Relaxed structures: WSiC2

One point defect at a time was put into WSiC2: C vacancy (4-fold site); W vacancy. The perfect cell has 28 atoms. Its lattice was held, and the atoms relaxed.

WSiC2 (R3m), relaxed in r2SCAN (VASP):
{"group": "R3m", "cell": {"a": 3.101, "c": 16.772}, "sites": [["C", "3a", 0, 0, 0.5102], ["C", "3a", 0, 0, 0.9924], ["Si", "3a", 0, 0, 0.627], ["W", "3a", 0, 0, 0.1204]]}

A neutral C vacancy (4-fold site) in WSiC2 (R3m), 28-atom cell, relaxed in r2SCAN (VASP):
{"group": "R3", "cell": {"a": 8.205, "c": 16.772}, "sites": [["C", "3a", 0, 0, 0.1365], ["C", "9b", 0.0474, 0.2364, 0.3171], ["C", "9b", 0.048, 0.2457, 0.8031], ["C", "9b", 0.1159, 0.7022, 0.6527], ["C", "9b", 0.1423, 0.7137, 0.1347], ["Si", "3a", 0, 0, 0.8036], ["Si", "9b", 0.0471, 0.2363, 0.4334], ["Si", "9b", 0.1417, 0.7128, 0.767], ["W", "3a", 0, 0, 0.2663], ["W", "9b", 0.0265, 0.2186, 0.9309], ["W", "9b", 0.1711, 0.7138, 0.2579]]}

A neutral W vacancy in WSiC2 (R3m), 28-atom cell, relaxed in r2SCAN (VASP):
{"group": "R3", "cell": {"a": 8.205, "c": 16.772}, "sites": [["C", "3a", 0, 0, 0.4145], ["C", "3a", 0, 0, 0.9396], ["C", "9b", 0.048, 0.2397, 0.0892], ["C", "9b", 0.0558, 0.2438, 0.6075], ["C", "9b", 0.1429, 0.7161, 0.4223], ["C", "9b", 0.1502, 0.7152, 0.9342], ["Si", "3a", 0, 0, 0.0561], ["Si", "9b", 0.0487, 0.2377, 0.7216], ["Si", "9b", 0.1463, 0.7136, 0.0552], ["W", "9b", 0.0498, 0.256, 0.2176], ["W", "9b", 0.1458, 0.7214, 0.5495]]}

A neutral W vacancy in WSiC2 (R3m), 28-atom cell, relaxed in PBEsol (VASP):
{"group": "R3", "cell": {"a": 8.172, "c": 16.756}, "sites": [["C", "3a", 0, 0, 0.1565], ["C", "3a", 0, 0, 0.6311], ["C", "9b", 0.049, 0.8095, 0.8152], ["C", "9b", 0.0497, 0.8171, 0.3033], ["C", "9b", 0.1412, 0.4271, 0.1483], ["C", "9b", 0.146, 0.4243, 0.6315], ["Si", "3a", 0, 0, 0.5149], ["Si", "9b", 0.0472, 0.8124, 0.1829], ["Si", "9b", 0.1445, 0.4293, 0.517], ["W", "9b", 0.0536, 0.8126, 0.6888], ["W", "9b", 0.1295, 0.4118, 0.0211]]}
